Relaxed structures: CoPt3

In CoPt3, one Pt atom in 24 was replaced by Mn, Ga or Sn. All runs used one cell of 32 atoms, in which the atoms and the lattice relaxed.

Mn substituting for Pt in CoPt3 (Pm-3m), 1 in 24, spin-polarized, relaxed in PBEsol:
{"group": "P4/mmm", "cell": {"a": 7.654, "c": 7.632}, "sites": [["Co", "4j", 0.2512, 0.2512, 0], ["Co", "4k", 0.2489, 0.2489, 0.5], ["Mn", "1a", 0, 0, 0], ["Pt", "1b", 0, 0, 0.5], ["Pt", "1c", 0.5, 0.5, 0], ["Pt", "1d", 0.5, 0.5, 0.5], ["Pt", "2e", 0, 0.5, 0.5], ["Pt", "2f", 0, 0.5, 0], ["Pt", "8s", 0, 0.2472, 0.2444], ["Pt", "8t", 0.249, 0.5, 0.2509]]}

Mn substituting for Pt in CoPt3 (Pm-3m), 1 in 24, spin-polarized, relaxed in r2SCAN:
{"group": "P4/mmm", "cell": {"a": 7.748, "c": 7.706}, "sites": [["Co", "4j", 0.2532, 0.2532, 0], ["Co", "4k", 0.2491, 0.2491, 0.5], ["Mn", "1a", 0, 0, 0], ["Pt", "1b", 0, 0, 0.5], ["Pt", "1c", 0.5, 0.5, 0], ["Pt", "1d", 0.5, 0.5, 0.5], ["Pt", "2e", 0, 0.5, 0.5], ["Pt", "2f", 0, 0.5, 0], ["Pt", "8s", 0, 0.2478, 0.2451], ["Pt", "8t", 0.2492, 0.5, 0.251]]}

Ga substituting for Pt in CoPt3 (Pm-3m), 1 in 24, spin-polarized, relaxed in PBEsol:
{"group": "P4/mmm", "cell": {"a": 7.672, "c": 7.621}, "sites": [["Co", "4j", 0.2543, 0.2543, 0], ["Co", "4k", 0.2487, 0.2487, 0.5], ["Ga", "1a", 0, 0, 0], ["Pt", "1b", 0, 0, 0.5], ["Pt", "1c", 0.5, 0.5, 0], ["Pt", "1d", 0.5, 0.5, 0.5], ["Pt", "2e", 0, 0.5, 0.5], ["Pt", "2f", 0, 0.5, 0], ["Pt", "8s", 0, 0.2477, 0.2446], ["Pt", "8t", 0.249, 0.5, 0.2513]]}

Ga substituting for Pt in CoPt3 (Pm-3m), 1 in 24, spin-polarized, relaxed in r2SCAN:
{"group": "P4/mmm", "cell": {"a": 7.758, "c": 7.688}, "sites": [["Co", "4j", 0.2547, 0.2547, 0], ["Co", "4k", 0.2485, 0.2485, 0.5], ["Ga", "1a", 0, 0, 0], ["Pt", "1b", 0, 0, 0.5], ["Pt", "1c", 0.5, 0.5, 0], ["Pt", "1d", 0.5, 0.5, 0.5], ["Pt", "2e", 0, 0.5, 0.5], ["Pt", "2f", 0, 0.5, 0], ["Pt", "8s", 0, 0.2474, 0.2437], ["Pt", "8t", 0.2491, 0.5, 0.2512]]}

Sn substituting for Pt in CoPt3 (Pm-3m), 1 in 24, spin-polarized, relaxed in PBEsol:
{"group": "P4/mmm", "cell": {"a": 7.692, "c": 7.671}, "sites": [["Co", "4j", 0.2574, 0.2574, 0], ["Co", "4k", 0.2495, 0.2495, 0.5], ["Pt", "1b", 0, 0, 0.5], ["Pt", "1c", 0.5, 0.5, 0], ["Pt", "1d", 0.5, 0.5, 0.5], ["Pt", "2e", 0, 0.5, 0.5], ["Pt", "2f", 0, 0.5, 0], ["Pt", "8s", 0, 0.2511, 0.2495], ["Pt", "8t", 0.2499, 0.5, 0.2513], ["Sn", "1a", 0, 0, 0]]}

Sn substituting for Pt in CoPt3 (Pm-3m), 1 in 24, spin-polarized, relaxed in r2SCAN:
{"group": "P4/mmm", "cell": {"a": 7.786, "c": 7.729}, "sites": [["Co", "4j", 0.2584, 0.2584, 0], ["Co", "4k", 0.2493, 0.2493, 0.5], ["Pt", "1b", 0, 0, 0.5], ["Pt", "1c", 0.5, 0.5, 0], ["Pt", "1d", 0.5, 0.5, 0.5], ["Pt", "2e", 0, 0.5, 0.5], ["Pt", "2f", 0, 0.5, 0], ["Pt", "8s", 0, 0.2507, 0.2484], ["Pt", "8t", 0.2499, 0.5, 0.2515], ["Sn", "1a", 0, 0, 0]]}
